Relaxed structures: Sr2CrReO6

In Sr2CrReO6, every Cr atom was replaced by Mn, Mo or W. Each began in the structure of Sr2CrReO6, and the atoms and the lattice relaxed within its symmetry.

Sr2CrReO6 (Fm-3m), unstable to distortion according to a learned potential, relaxed in PBEsol (GPAW) (doubtful):
{"group": "Fm-3m", "cell": {"a": 7.713}, "sites": [["Cr", "4b", 0, 0, 0.5], ["O", "24e", 0, 0, 0.2517], ["Re", "4a", 0, 0, 0], ["Sr", "8c", 0.25, 0.25, 0.25]]}
